Cs4Mg3MnF12 (R-3m)

The starting structure is that of Cs4CaMg3F12 (R-3m), with Ca replaced by Mn.

VASP relaxed the atoms and the lattice in PBE+U, with PBE PAW potentials (F, Mg, Mn_pv, Cs_sv), a 520 eV cutoff, Gaussian smearing of 0.05 eV, U = 3.9 eV on Mn d and 4×4×4 k-points along the computed cell's own vectors. r2SCAN was run once at that geometry, with no U, from the same starting spins. The spins are collinear and spin–orbit coupling is left out, so no moment has an orbital part. An atom's moment is the part within a sphere round it, so the atoms' moments needn't add up to the cell's. In a test, such moments on V to Ni lay typically 0.2 to 0.4 μB from measured ordered moments.

Computing times, on virtual CPUs of a shared Intel Xeon server
Method | k-points | Work | Runs | Total CPU time
PBE+U (VASP) | 4×4×4 | 1 cell of 20 atoms, relaxed | 2 | 33 min
r2SCAN (VASP) | 4×4×4 | 1 cell of 20 atoms, fixed geometry | 1 | 58 min
A total includes any relaxation, mostly from another method's geometry, and further runs for band edges, spin states, other properties or references, whose cells and meshes can differ.

The PBE+U formation energy is against the pure elements, each relaxed by the same method but with no U on Mn. It includes the fitted corrections of Wang et al. (2021) that the Materials Project uses: −0.462 eV for each F and −1.668 eV for each Mn. In a test on known compounds, such values lay typically 0.05 eV per atom from measured enthalpies, and over 0.18 in one case of ten. It doesn't show whether the crystal is stable against other compounds.

Net spin moment of the 20-atom cell: PBE+U gives 5.00 μB, r2SCAN gives 5.00 μB
Formation energy: PBE+U gives −3.386 eV/atom
Volume: PBE+U gives 16.93 Å³ per atom

In PBE+U the state given has parallel spins, and a gap at the computed k-points. Its spins started with sizes of 5 μB on Mn. The crystal was relaxed from a start with parallel spins. No other order was tried, so the true one is left open. The relaxation kept the symmetry of the atoms and their starting spins. Any distortions of under 0.02 Å were then averaged out.

The crystal is trigonal, R-3m (No. 166, hexagonal axes), with a = 6.255 Å, c = 29.981 Å. These and the sites are of the conventional cell, and the computed one has 20 atoms.

Element | Site | Position | Spin moment in PBE+U (μB) | Spin moment in r2SCAN (μB)
F | 18h | 0.1714, 0.3427, 0.0402 | 0.02 | 0.02
F | 18h | 0.0561, 0.5280, 0.1224 | 0.00 | 0.00
Mg | 3b | 0, 0, 1/2 | 0.00 | 0.00
Mg | 6c | 0, 0, 0.4075 | 0.00 | 0.00
Mn | 3a | 0, 0, 0 | 4.69 | 4.64
Cs | 6c | 0, 0, 0.1302 | 0.00 | 0.00
Cs | 6c | 0, 0, 0.2841 | 0.00 | 0.00